Relaxed structures: C2N2S4

In C2N2S4, every S atom was replaced by O, Se or Te. Each began in the structure of C2N2S4, and the atoms and the lattice relaxed within its symmetry.

C2N2S4 (P21/c), relaxed in rVV10:
{"group": "P2_1/c", "cell": {"a": 8.852, "b": 7.879, "c": 10.207, "beta": 108.04}, "sites": [["C", "4e", 0.1181, 0.1552, 0.8926], ["C", "4e", 0.3807, 0.0407, 0.6847], ["N", "4e", 0.2223, 0.0586, 0.906], ["N", "4e", 0.2722, 0.0564, 0.5847], ["S", "4e", 0.032, 0.7069, 0.1202], ["S", "4e", 0.2009, 0.6893, 0.8019], ["S", "4e", 0.2801, 0.0341, 0.2491], ["S", "4e", 0.469, 0.5199, 0.6657]]}
